Relaxed structures: BaYSe2F

One point defect at a time was put into BaYSe2F: Y vacancy; O interstitial. The perfect cell has 30 atoms. Its lattice was held, and the atoms relaxed.

BaYSe2F (P4/mmm), relaxed in r2SCAN+D3(BJ):
{"group": "P4/mmm", "cell": {"a": 5.562, "c": 4.339}, "sites": [["Ba", "1a", 0, 0, 0], ["F", "1c", 0.5, 0.5, 0], ["Se", "2e", 0, 0.5, 0.5], ["Y", "1d", 0.5, 0.5, 0.5]]}

A neutral Y vacancy in BaYSe2F (P4/mmm), 30-atom cell, relaxed in r2SCAN:
29
Lattice="-5.5878 5.5878 0 -5.5878 -5.5878 0 0 -5.5878 13.0649" pbc="T T T"
Ba -5.423 -0.617 0.067
Se -2.63 -0.097 1.833
Se -5.501 2.619 2.019
Y -8.278 -2.91 2.17
Se -8.268 -0.1 2.32
Se -5.503 -2.945 2.512
Ba -4.945 -0.173 4.285
Ba -6.047 -5.952 4.351
F -8.481 -3.373 4.379
F -2.787 -1.804 4.63
Se -3.122 -5.633 6.354
Se -5.685 -2.717 6.44
Se -5.689 2.491 6.357
Y -8.479 -2.853 6.542
Y -2.88 -2.793 6.513
Se -8.376 -5.586 7.163
Ba -5.967 -0.112 8.587
F -3.096 -3.038 8.707
F -8.122 -2.515 8.706
Ba -5.487 -5.192 8.825
Se -5.596 -8.379 10.231
Y -8.391 -2.702 10.899
Y -2.741 -2.691 10.868
Se -2.872 -5.487 10.958
Se -8.094 -5.482 11.055
Se -5.549 -2.467 11.08
F -3.805 -8.372 12.776
Ba -5.251 -10.69 13.041
F -7.8 -8.295 13.027

A neutral Y vacancy in BaYSe2F (P4/mmm), 30-atom cell, relaxed in PBEsol:
29
Lattice="-5.5277 5.5277 0 -5.5277 -5.5277 0 0 -5.5277 12.9402" pbc="T T T"
Ba -5.384 -0.577 0.116
Se -2.565 -0.145 1.795
Se -5.46 2.496 2.012
Y -8.189 -2.916 2.143
Se -8.264 -0.122 2.275
Se -5.435 -2.92 2.513
Ba -5.9 -5.925 4.245
Ba -4.858 -0.162 4.247
F -8.395 -3.402 4.344
F -2.723 -1.696 4.618
Se -3.093 -5.575 6.254
Se -5.627 2.436 6.267
Se -5.618 -2.705 6.359
Y -8.387 -2.842 6.485
Y -2.839 -2.743 6.461
Se -8.32 -5.532 7.231
Ba -5.968 -0.125 8.484
F -3.083 -3.076 8.627
F -7.998 -2.42 8.621
Ba -5.392 -5.095 8.763
Se -5.53 -8.266 10.038
Y -8.314 -2.646 10.795
Y -2.697 -2.629 10.757
Se -2.839 -5.402 10.907
Se -7.972 -5.393 11.003
Se -5.484 -2.398 10.966
F -3.846 -8.262 12.634
Ba -5.258 -10.534 12.87
F -7.652 -8.234 12.894

A neutral Y vacancy in BaYSe2F (P4/mmm), 30-atom cell, relaxed in r2SCAN+D3(BJ):
29
Lattice="-5.5621 5.5621 0 -5.5621 -5.5621 0 0 -5.5621 13.0165" pbc="T T T"
Ba -5.414 -0.606 0.07
Se -2.621 -0.104 1.814
Se -5.484 2.627 2.004
Y -8.236 -2.895 2.163
Se -8.223 -0.088 2.316
Se -5.466 -2.937 2.515
Ba -6.022 -5.895 4.34
Ba -4.941 -0.156 4.261
F -8.439 -3.392 4.364
F -2.777 -1.768 4.61
Se -3.099 -5.611 6.31
Se -5.665 2.482 6.329
Se -5.661 -2.717 6.4
Y -8.444 -2.848 6.523
Y -2.869 -2.777 6.48
Se -8.346 -5.567 7.176
Ba -5.951 -0.13 8.555
F -3.104 -3.055 8.671
F -8.057 -2.478 8.677
Ba -5.442 -5.161 8.795
Se -5.563 -8.333 10.157
Y -2.719 -2.678 10.822
Se -2.844 -5.461 10.938
Y -8.354 -2.691 10.866
Se -8.058 -5.458 11.019
Se -5.518 -2.467 11.054
F -3.812 -8.338 12.732
Ba -5.249 -10.652 12.995
F -7.729 -8.259 12.977

A neutral O interstitial in BaYSe2F (P4/mmm), 30-atom cell, relaxed in r2SCAN:
31
Lattice="-5.5878 5.5878 0 -5.5878 -5.5878 0 0 -5.5878 13.0649" pbc="T T T"
Se -5.547 -2.866 2.046
Y -8.359 -2.769 2.106
Y -2.748 -2.761 2.105
Se -8.319 0.037 2.054
Se -2.845 0.035 2.123
Se -5.549 2.862 2.139
Ba -5.688 -0.196 4.178
Ba -5.608 -5.567 4.313
F -8.134 -2.554 4.275
F -2.692 -2.633 4.288
O -6.946 -6.402 6.464
Se -2.911 -5.492 6.459
Se -5.482 -2.791 6.464
Y -2.563 -2.675 6.462
Y -8.252 -2.603 6.462
Se -3.007 0.193 6.464
Se -5.329 2.146 6.461
Ba -5.601 -5.567 8.612
F -2.689 -2.644 8.636
F -8.139 -2.545 8.649
Ba -5.695 -0.195 8.745
Se -5.549 -8.311 10.794
Se -8.434 -5.552 10.792
Y -8.36 -2.769 10.818
Y -2.748 -2.761 10.819
Se -2.73 -5.551 10.878
Se -5.548 -2.866 10.872
F -8.317 -8.294 12.997
Ba -11.147 -5.592 13.023
Ba -5.566 -5.588 12.966
F -8.308 -2.718 12.993

A neutral O interstitial in BaYSe2F (P4/mmm), 30-atom cell, relaxed in r2SCAN+D3(BJ):
31
Lattice="-5.5621 5.5621 0 -5.5621 -5.5621 0 0 -5.5621 13.0165" pbc="T T T"
Se -5.524 -2.85 2.028
Se -8.296 0.034 2.042
Y -8.322 -2.76 2.1
Y -2.738 -2.751 2.097
Se -2.826 0.033 2.12
Se -5.525 2.83 2.137
Ba -5.67 -0.2 4.162
Ba -5.574 -5.54 4.291
F -2.688 -2.62 4.272
F -8.078 -2.524 4.259
O -6.906 -6.365 6.437
Se -2.894 -5.462 6.437
Se -5.452 -2.783 6.44
Y -2.551 -2.658 6.438
Y -8.211 -2.588 6.438
Se -2.996 0.197 6.438
Se -5.304 2.14 6.439
Ba -5.573 -5.543 8.585
F -2.682 -2.622 8.605
F -8.084 -2.521 8.618
Ba -5.672 -0.197 8.715
Se -5.525 -8.294 10.746
Se -8.389 -5.529 10.754
Se -2.733 -5.528 10.838
Se -5.524 -2.851 10.843
Y -8.322 -2.76 10.777
Y -2.738 -2.751 10.779
F -8.273 -8.252 12.95
Ba -5.546 -5.571 12.921
F -8.265 -2.694 12.944
Ba -5.544 -0.013 12.973
